Relaxed structures: Nb3Te

Superlattices of Nb3Te and Nb3S were built with (111) interfaces. Each has n planes of Te and then n of S, and n was varied. Each stands free: its atoms and lattice relaxed, so the two kinds of layer share one in-plane lattice. The two pure crystals are given unstrained, in the same structure.

Nb3Te (Pm-3n), relaxed in LDA (VASP):
{"group": "Pm-3n", "cell": {"a": 5.219}, "sites": [["Nb", "6c", 0, 0.5, 0.25], ["Te", "2a", 0, 0, 0]]}

Nb3Te (Pm-3n), relaxed in r2SCAN+SOC (our DFT code):
{"group": "Pm-3n", "cell": {"a": 5.269}, "sites": [["Nb", "6c", 0, 0.5, 0.25], ["Te", "2a", 0, 0, 0]]}

Nb3Te (Pm-3n), relaxed in AM05 (SIESTA):
{"group": "Pm-3n", "cell": {"a": 5.244}, "sites": [["Nb", "6c", 0, 0.5, 0.25], ["Te", "2a", 0, 0, 0]]}

Nb6TeS (Pm-3), 1 + 1 superlattice, relaxed in r2SCAN (our DFT code):
{"group": "Pm-3", "cell": {"a": 5.173}, "sites": [["Nb", "6f", 0, 0.5, 0.2471], ["S", "1a", 0, 0, 0], ["Te", "1b", 0.5, 0.5, 0.5]]}

Nb6TeS (Pm-3), 1 + 1 superlattice, relaxed in PBEsol (our DFT code):
{"group": "Pm-3", "cell": {"a": 5.127}, "sites": [["Nb", "6f", 0, 0.5, 0.2466], ["S", "1a", 0, 0, 0], ["Te", "1b", 0.5, 0.5, 0.5]]}

Nb6TeS (Pm-3), 1 + 1 superlattice, relaxed in LDA (VASP):
{"group": "Pm-3", "cell": {"a": 5.126}, "sites": [["Nb", "6f", 0, 0.5, 0.2468], ["S", "1a", 0, 0, 0], ["Te", "1b", 0.5, 0.5, 0.5]]}

Nb6TeS (Pm-3), 1 + 1 superlattice, relaxed in r2SCAN+SOC (our DFT code):
{"group": "Pm-3", "cell": {"a": 5.173}, "sites": [["Nb", "6f", 0, 0.5, 0.247], ["S", "1a", 0, 0, 0], ["Te", "1b", 0.5, 0.5, 0.5]]}

Nb6TeS (Pm-3), 1 + 1 superlattice, relaxed in HSE06 (our DFT code):
{"group": "Pm-3", "cell": {"a": 5.141}, "sites": [["Nb", "6f", 0, 0.5, 0.2472], ["S", "1a", 0, 0, 0], ["Te", "1b", 0.5, 0.5, 0.5]]}

Nb6TeS (Pm-3), 1 + 1 superlattice, relaxed in AM05 (SIESTA):
{"group": "Pm-3", "cell": {"a": 5.139}, "sites": [["Nb", "6f", 0, 0.5, 0.2461], ["S", "1a", 0, 0, 0], ["Te", "1b", 0.5, 0.5, 0.5]]}

Nb6TeS (F4132), 2 + 2 superlattice, relaxed in PBEsol (our DFT code):
{"group": "F4_132", "cell": {"a": 10.238}, "sites": [["Nb", "48g", 0.0045, 0.125, 0.7455], ["S", "8b", 0, 0, 0.5], ["Te", "8a", 0, 0, 0]]}

Nb6TeS (F4132), 2 + 2 superlattice, relaxed in r2SCAN+SOC (our DFT code):
{"group": "F4_132", "cell": {"a": 10.331}, "sites": [["Nb", "48g", 0.0042, 0.125, 0.2458], ["S", "8a", 0, 0, 0], ["Te", "8b", 0, 0, 0.5]]}

Nb6TeS (F4132), 2 + 2 superlattice, relaxed in HSE06 (our DFT code):
{"group": "F4_132", "cell": {"a": 10.264}, "sites": [["Nb", "48g", 0.0042, 0.125, 0.2458], ["S", "8a", 0, 0, 0], ["Te", "8b", 0, 0, 0.5]]}

Nb6TeS (P-3), 3 + 3 superlattice, relaxed in PBEsol (our DFT code):
{"group": "P-3", "cell": {"a": 7.245, "c": 8.871}, "sites": [["Nb", "6g", 0.0063, 0.2526, 0.2417], ["Nb", "6g", 0.0799, 0.4115, 0.9209], ["Nb", "6g", 0.0874, 0.6646, 0.4115], ["S", "1a", 0, 0, 0], ["S", "2d", "1/3", "2/3", 0.161], ["Te", "1b", 0, 0, 0.5], ["Te", "2d", "1/3", "2/3", 0.6702]]}

Nb6TeS (P-3), 3 + 3 superlattice, relaxed in r2SCAN+SOC (our DFT code):
{"group": "P-3", "cell": {"a": 7.311, "c": 8.948}, "sites": [["Nb", "6g", 0.0054, 0.252, 0.2422], ["Nb", "6g", 0.0797, 0.4115, 0.9205], ["Nb", "6g", 0.0876, 0.6647, 0.4116], ["S", "1a", 0, 0, 0], ["S", "2d", "1/3", "2/3", 0.1613], ["Te", "1b", 0, 0, 0.5], ["Te", "2d", "1/3", "2/3", 0.6699]]}

Nb6TeS (P-3), 3 + 3 superlattice, relaxed in HSE06 (our DFT code):
{"group": "P-3", "cell": {"a": 7.266, "c": 8.89}, "sites": [["Nb", "6g", 0.0053, 0.252, 0.2422], ["Nb", "6g", 0.0792, 0.4112, 0.9201], ["Nb", "6g", 0.0875, 0.6647, 0.4116], ["S", "1a", 0, 0, 0], ["S", "2d", "1/3", "2/3", 0.1602], ["Te", "1b", 0, 0, 0.5], ["Te", "2d", "1/3", "2/3", 0.6699]]}

Nb3S (Pm-3n), unstable to distortion according to a learned potential, relaxed in r2SCAN+SOC (our DFT code):
{"group": "Pm-3n", "cell": {"a": 5.054}, "sites": [["Nb", "6c", 0, 0.5, 0.25], ["S", "2a", 0, 0, 0]]}

Nb3S (Pm-3n), unstable to distortion according to a learned potential, relaxed in HSE06 (our DFT code):
{"group": "Pm-3n", "cell": {"a": 5.023}, "sites": [["Nb", "6c", 0, 0.5, 0.25], ["S", "2a", 0, 0, 0]]}

Nb3S (Pm-3n), unstable to distortion according to a learned potential, relaxed in AM05 (SIESTA):
{"group": "Pm-3n", "cell": {"a": 5.01}, "sites": [["Nb", "6c", 0, 0.5, 0.25], ["S", "2a", 0, 0, 0]]}
